Crystal record: SnGeSb3O10 (C2)

SnGeSb3O10 was modelled from Pb2P3O10 (Cm) by replacing Pb by Sn, then replacing P by Sb, then replacing 50% of the Sn by Ge in an ordered pattern.

We optimised the atoms and lattice with plane-wave r2SCAN in VASP, keeping the symmetry. For comparison we relaxed it with the machine-learned potential SevenNet-l3i5.

Computing times, on virtual CPUs of a shared Intel Xeon server
Method | k-points | One run
r2SCAN (VASP) | 6×6×6 | not given
r2SCAN (GPAW) | 6×6×6 | 26 min on 8 CPUs
OFR2 (VASP) | 6×6×6 | not given
SevenNet-l3i5 | n/a | 1 s on 1 CPU
One run is the wall time to compute the 15-atom cell from scratch, at fixed geometry with those k-points, plus any analysis of its bands, orbitals and charges, which differs between methods.

A machine-learned potential finds that this structure, once disturbed, distorts and gains at least 14 meV per atom. The density of states is a broadened average over interpolated bands, and can be 20% or more from the value at the Fermi level itself. A review of the runs doubts the density of states, as the average over energy may be far from the value at the Fermi level itself, and can even change the other way.

Method | Formation energy (eV/atom) | Volume per atom (Å³) | Bulk modulus (GPa) | Density of states within 0.4 eV of E_F (states/eV per atom)
r2SCAN | −1.488 | 12.65 | n/a | 0.17
SevenNet-l3i5 | −1.340 | 13.11 | 110 | n/a

It has no band gap in r2SCAN, and the states at the Fermi level are mainly O p and Sb s. The hybrid HSE06 in the program VASP has no result, as it failed a test of convergence.

At 0 K, SevenNet-l3i5 finds it unstable, with imaginary vibration in a supercell of 30 atoms (down to 97i cm⁻¹).

The crystal is monoclinic (C2). Its primitive cell in fractional coordinates:
a, b, c = 7.595, 7.595, 5.009 Å; α, β, γ = 92.09°, 92.09°, 138.68°
O 0.2394 0.2394 0.1496
O 0.8476 0.8477 0.7426
O 0.1024 0.6861 0.6602
O 0.6998 0.1108 0.6858
O 0.8244 0.6264 0.1597
O 0.6593 0.8658 0.1238
O 0.2212 0.4278 0.7685
O 0.4606 0.2626 0.7326
O 0.9762 0.3872 0.2064
O 0.401 0.9846 0.232
Sb 0.5401 0.5469 0.9461
Sb 0.733 0.3541 0.4461
Sb 0.366 0.721 0.4461
Ge 0.924 0.163 0.9461
Sn 0.1577 0.9294 0.9461